Relaxed structures: Hg2SSe

One point defect at a time was put into strained Hg2SSe: Se vacancy; Hg-on-Se antisite. The perfect cell has 36 atoms. Its lattice was held, and the atoms relaxed.

Hg2SSe (P3m1), under -3% of biaxial strain in the (0001) plane, relaxed in PBE (VASP):
{"group": "P3m1", "cell": {"a": 4.206, "c": 7.283}, "sites": [["Hg", "1a", 0, 0, 0.5035], ["Hg", "1b", "1/3", "2/3", 0.9813], ["S", "1b", "1/3", "2/3", 0.6293], ["Se", "1a", 0, 0, 0.1342]]}

A neutral Se vacancy in Hg2SSe (P3m1), under -3% of biaxial strain in the (0001) plane, 36-atom cell, relaxed in PBE (VASP):
{"group": "R3m", "cell": {"a": 12.619, "c": 21.848}, "sites": [["Hg", "3a", 0, 0, 0.1713], ["Hg", "3a", 0, 0, 0.4947], ["Hg", "3a", 0, 0, 0.868], ["Hg", "9b", 0.1581, 0.079, 0.6644], ["Hg", "9b", 0.2189, 0.4378, 0.6681], ["Hg", "9b", 0.2203, 0.4405, 0.9913], ["Hg", "18c", 0.0047, 0.3367, 0.1641], ["S", "9b", 0.2185, 0.1093, 0.5415], ["S", "9b", 0.2194, 0.4387, 0.546], ["S", "9b", 0.2202, 0.4404, 0.8731], ["Se", "3a", 0, 0, 0.0448], ["Se", "3a", 0, 0, 0.3723], ["Se", "18c", 0.0198, 0.3418, 0.3741]]}

A neutral Hg-on-Se antisite in Hg2SSe (P3m1), under -3% of biaxial strain in the (0001) plane, 36-atom cell, relaxed in PBE (VASP):
{"group": "R3m", "cell": {"a": 12.619, "c": 21.848}, "sites": [["Hg", "3a", 0, 0, 0.1729], ["Hg", "3a", 0, 0, 0.4919], ["Hg", "3a", 0, 0, 0.7153], ["Hg", "3a", 0, 0, 0.8396], ["Hg", "9b", 0.2183, 0.4366, 0.9954], ["Hg", "9b", 0.2191, 0.4382, 0.3125], ["Hg", "9b", 0.221, 0.4419, 0.6694], ["Hg", "18c", 0.0103, 0.3428, 0.5025], ["S", "9b", 0.221, 0.442, 0.8774], ["S", "9b", 0.2216, 0.4432, 0.5517], ["S", "9b", 0.2219, 0.4438, 0.1987], ["Se", "3a", 0, 0, 0.0496], ["Se", "3a", 0, 0, 0.3707], ["Se", "18c", 0.0113, 0.3383, 0.379]]}
